Relaxed structures: PdCd3

In PdCd3, every Cd atom was replaced by Mg or In. Each began in the structure of PdCd3, and the atoms and the lattice relaxed within its symmetry.

PdIn3 (Pm-3m), unstable to distortion according to a learned potential, relaxed in PBEsol (Quantum ESPRESSO):
{"group": "Pm-3m", "cell": {"a": 4.345}, "sites": [["In", "3c", 0, 0.5, 0.5], ["Pd", "1a", 0, 0, 0]]}

PdIn3 (Pm-3m), held on the lattice of PdCd3, relaxed in PBEsol (Quantum ESPRESSO):
{"group": "Pm-3m", "cell": {"a": 4.157}, "sites": [["In", "3c", 0, 0.5, 0.5], ["Pd", "1a", 0, 0, 0]]}
